Hexagonal Gd3Ir6GeSi2 from first principles

The starting structure is that of YRh2Si (P63/mmc), with Y replaced by Gd, the Si on one of its sites replaced by Ge, and Rh replaced by Ir.

Method
VASP relaxed the atoms and the lattice in PBE+U, with PBE PAW potentials (Si, Ge_d, Gd, Ir), a 520 eV cutoff, Gaussian smearing of 0.1 eV, U = 6 eV on Gd f and 6×6×2 k-points along the computed cell's own vectors. The spins are collinear and spin–orbit coupling is left out, so no moment has an orbital part. An atom's moment is the part within a sphere round it, so the atoms' moments needn't add up to the cell's. In a test, a search of spin orders like the one below ended with antiparallel spins for three in four known antiferromagnets, and with parallel ones for seven in eight ferromagnets.

Computing times, on virtual CPUs of a shared Intel Xeon server
Method | k-points | Work | Runs | Total CPU time
PBE+U (VASP) | 6×6×2 | 1 cell of 24 atoms, relaxed | 4 | 11 h
A total includes any relaxation, mostly from another method's geometry, and further runs for band edges, spin states, other properties or references, whose cells and meshes can differ.

The PBE+U formation energy is against the pure elements, each relaxed by the same method, and has no fitted corrections. In a test on known compounds, such values lay typically 0.05 eV per atom from measured enthalpies, and over 0.18 in one case of ten. It doesn't show whether the crystal is stable against other compounds.

Results
Property | Method and value
Net spin moment of the 24-atom cell | PBE+U gives 42.37 μB
Formation energy | PBE+U gives −0.846 eV/atom
Volume | PBE+U gives 17.46 Å³ per atom

In PBE+U the state given has parallel spins, and no gap or one of under 0.1 eV. Its spins started with sizes of 7 μB on Gd. The crystal was first relaxed from a start with parallel spins, and two other patterns of signs were then tried at that geometry. The first state is the one given. The nearest other had antiparallel spins that don't cancel, with a net moment of 28.26 μB for this cell, and lay 2 meV per atom of Gd above it. So small a difference leaves the true order open. The relaxation kept the symmetry of the atoms and their starting spins. Any distortions of under 0.02 Å were then averaged out.

Structure
The crystal is hexagonal, P63/mmc (No. 194), with a = 5.586 Å, c = 15.503 Å. These and the sites are of the conventional cell, and the computed one has 24 atoms.

Element | Site | Position | Spin moment in PBE+U (μB)
Si | 2d | 2/3, 1/3, 1/4 | 0.00
Si | 2a | 0, 0, 0 | −0.02
Ge | 2b | 0, 0, 1/4 | 0.00
Gd | 4f | 1/3, 2/3, 0.0395 | 6.90
Gd | 2c | 1/3, 2/3, 1/4 | 6.90
Ir | 12k | 0.3377, 0.1689, 0.1284 | −0.06